Ta2MoW3 (Cmmm)

This crystal was derived from Ta2NbW3 (Cmmm; itself made from W by substitution) by replacing Nb by Mo.

Method
We optimised the atoms and lattice with plane-wave r2SCAN, keeping the symmetry. For comparison we relaxed it with PBEsol.

Computing times, on virtual CPUs of a shared AMD EPYC server
Method | k-points | One run
r2SCAN | 14×14×3 | 65 s on 1 CPU
PBEsol | 14×14×3 | 38 s on 1 CPU
r2SCAN+D3(BJ)-ATM | 14×14×3 | 50 s on 1 CPU
HSE06 | 11×11×3 | 46 s on 4 CPUs
PBEsol+DMFT (w2dynamics) | 14×14×2 | not given
One run is the wall time to compute the 6-atom cell from scratch, at fixed geometry with those k-points, plus any analysis of its bands, orbitals and charges, which differs between methods. DMFT's k-points and times are for primitive cells, which can have fewer atoms, and one run covers its bands and all the iterations of its loop.

The plasma energy is the unscreened one, from the bands' slopes on the Fermi surface, which was sampled on a fine grid of its own, and not on the k-mesh. It is not the plasmon's energy, which is shifted by transitions between bands. Among metals that have been measured, Drude fits to optical data mostly come within 10% of such values for simple and noble metals. They are up to about 40% lower for transition metals and their compounds, and lower still for strongly correlated ones. The mean over directions is a root mean square. Spin-orbit coupling can matter with Ta and W: in tests on metals with 5d elements, it lowered the plasma energy by 5% typically and 17% at most. The resistivity is only the part that phonons cause in a perfect, ordered crystal, by the Boltzmann equation with harmonic phonons and no thermal expansion. In tests, half of 74 compounds measured 1.1 to 2 times r2SCAN's value, or 1.2 to 2.1 times PBEsol's, in part from their defects. A quarter measured more, carbides often several times as much, and a few about a third less than was computed. Spin-orbit coupling is left out, and can matter with Ta or W: in tests with Ta, W, Re, Ir and Pt, leaving it out put the resistivity 4 to 36% low. The mean over directions is the inverse of the mean conductivity, and is near a polycrystal's value.

Structure
The crystal is orthorhombic (Cmmm). Its primitive cell in JSON:
{"lattice_angstrom": [[1.5956, -2.2805, 0.0], [1.5956, 2.2805, 0.0], [0.0, 0.0, 13.5512]], "species": ["Mo", "Ta", "Ta", "W", "W", "W"], "fractional": [[0.5, 0.5, 0.5], [0.5, 0.5, 0.169], [0.5, 0.5, 0.831], [0.0, 0.0, 0.0], [0.0, 0.0, 0.3384], [0.0, 0.0, 0.6616]]}

Stability
At 0 K, r2SCAN finds no imaginary vibration in a supercell of 300 atoms.

Properties
Method | Formation energy (eV/atom) | Volume per atom (Å³) | Resistivity from phonons at 300 K (mean over directions), in μΩ cm | Drude plasma energy (mean over directions), in eV
r2SCAN | −0.061 | 16.44 | 5.9 | 6.78
PBEsol | −0.065 | 16.17 | 5.3 | 7.06

It has no band gap in r2SCAN, and the states at the Fermi level are mainly W d and Ta d. It has none in HSE06 either. Dynamical mean-field theory (PBEsol+DMFT in w2dynamics; U = 3.2 eV and J = 0.53 eV on Mo d) describes the paramagnet at 600 K. Such results depend on U and J. The paramagnet is a Fermi liquid. It has a mass enhancement of 1.0 and no large unscreened d moment.